Relaxed structures: SrSe2

One point defect at a time was put into SrSe2: Se vacancy; Sr vacancy. The perfect cell has 24 atoms. Its lattice was held, and the atoms relaxed.

SrSe2 (I4/mcm), relaxed in LDA (VASP):
{"group": "I4/mcm", "cell": {"a": 6.287, "c": 7.848}, "sites": [["Se", "8h", 0.1355, 0.3645, 0], ["Sr", "4a", 0, 0, 0.25]]}

A neutral Se vacancy in SrSe2 (I4/mcm), 24-atom cell, relaxed in PBEsol (GPAW):
{"group": "Imm2", "cell": {"a": 8.973, "b": 15.91, "c": 8.973}, "sites": [["Se", "2a", 0, 0, 0.1411], ["Se", "2a", 0, 0, 0.8706], ["Se", "2b", 0, 0.5, 0.0057], ["Se", "4c", 0.1344, 0.5, 0.5058], ["Se", "4c", 0.1456, 0, 0.5059], ["Se", "4d", 0, 0.2501, 0.3709], ["Se", "4d", 0, 0.2501, 0.6408], ["Se", "8e", 0.1348, 0.2441, 0.0059], ["Sr", "8e", 0.2453, 0.3762, 0.7627], ["Sr", "8e", 0.2453, 0.3762, 0.249]]}

A neutral Se vacancy in SrSe2 (I4/mcm), 24-atom cell, relaxed in LDA (VASP):
{"group": "Imm2", "cell": {"a": 8.891, "b": 15.696, "c": 8.891}, "sites": [["Se", "2a", 0, 0, 0.1422], ["Se", "2a", 0, 0, 0.8698], ["Se", "2b", 0, 0.5, 0.0049], ["Se", "4c", 0.1353, 0.5, 0.5057], ["Se", "4c", 0.1462, 0, 0.5059], ["Se", "4d", 0, 0.2498, 0.3699], ["Se", "4d", 0, 0.2499, 0.6417], ["Se", "8e", 0.1356, 0.2439, 0.0059], ["Sr", "8e", 0.2447, 0.3763, 0.7628], ["Sr", "8e", 0.245, 0.3762, 0.2491]]}

A neutral Sr vacancy in SrSe2 (I4/mcm), 24-atom cell, relaxed in PBEsol (GPAW):
{"group": "I422", "cell": {"a": 8.973, "c": 15.91}, "sites": [["Se", "16k", 0.1159, 0.2464, 0.6275], ["Se", "16k", 0.1176, 0.253, 0.1224], ["Sr", "2b", 0, 0, 0.5], ["Sr", "4c", 0, 0.5, 0], ["Sr", "4d", 0, 0.5, 0.25], ["Sr", "4e", 0, 0, 0.2396]]}

A neutral Sr vacancy in SrSe2 (I4/mcm), 24-atom cell, relaxed in LDA (VASP):
{"group": "I422", "cell": {"a": 8.891, "c": 15.696}, "sites": [["Se", "16k", 0.1156, 0.2466, 0.6273], ["Se", "16k", 0.116, 0.2516, 0.122], ["Sr", "2b", 0, 0, 0.5], ["Sr", "4c", 0, 0.5, 0], ["Sr", "4d", 0, 0.5, 0.25], ["Sr", "4e", 0, 0, 0.2402]]}
